Computed properties of Al8As5Sb3 (R3m)

The starting structure is that of AlAs (F-43m), with 3/8 of the As replaced by Sb in one ordered arrangement.

Structure relaxed by r2SCAN in a DFT program. Also run on that structure: the hybrid HSE06.

Computing times, on virtual CPUs of a shared AMD EPYC server
Method | k-points | One run
r2SCAN | 7×7×7 | 2.4 min on 2 CPUs
r2SCAN+D3(BJ)-ATM | 7×7×7 | 69 s on 2 CPUs
HSE06 | 4×4×4 | 46 s on 6 CPUs
HISS | 4×4×4 | 50 s on 6 CPUs
One run is the wall time to compute the 16-atom cell from scratch, at fixed geometry with those k-points, plus any analysis of its bands, orbitals and charges, which differs between methods.

Spin-orbit coupling is left out of the properties listed below, though the crystal holds Sb. For the thermal conductivity, force constants were fitted to randomly displaced supercells, with k-meshes of their own, for the phonons' Boltzmann equation with three-phonon, four-phonon and isotope scattering. The crystal is perfect, ordered and at its 0 K volume, and conduction and scattering by electrons are left out. With r2SCAN or PBEsol, half of about 90 measured crystals came within a fifth and nine in ten within a factor of 2, not counting the softest and most anharmonic, for which no value is given. A random alloy can conduct several times less than an ordered one, and tens of times less if its masses differ widely. A learned potential lacks long-range dipole forces, and is typically 10 to 25% from DFT.

The crystal is trigonal (R3m). Its primitive cell in POSCAR format:
Al8As5Sb3
1.0
-2.0733 3.591 0
2.0733 3.591 0
2.0733 -1.197 -27.144
Al As Sb
8 5 3
Direct
0.0076 0.9962 0.0114
0.2507 0.3747 0.876
0.5048 0.7476 0.7573
0.7481 0.1259 0.6222
0.9913 0.5043 0.487
0.2454 0.8773 0.3681
0.4994 0.2503 0.2491
0.7534 0.6233 0.1301
0.5653 0.7173 0.848
0.3059 0.847 0.4589
0.5599 0.22 0.3399
0.8139 0.593 0.2209
0.068 0.966 0.102
0.316 0.342 0.9741
0.8133 0.0933 0.72
0.0567 0.4716 0.5851

Method | Band gap (eV) | Formation energy (eV/atom) | Volume per atom (Å³) | Mean lattice thermal conductivity at 300 K (W/(m K))
r2SCAN | 0.94 | −0.456 | 25.26 | 35.3
HSE06 | 1.23 | n/a | n/a | n/a

In r2SCAN the valence edge is mainly Sb p. The machine-learned potential PET-OMAD-S disagrees on the formation energy, giving −0.282 eV/atom. PBEsol in a DFT program disagrees on the formation energy, giving −0.283 eV/atom.

At 0 K, r2SCAN finds no imaginary vibration at the zone centre.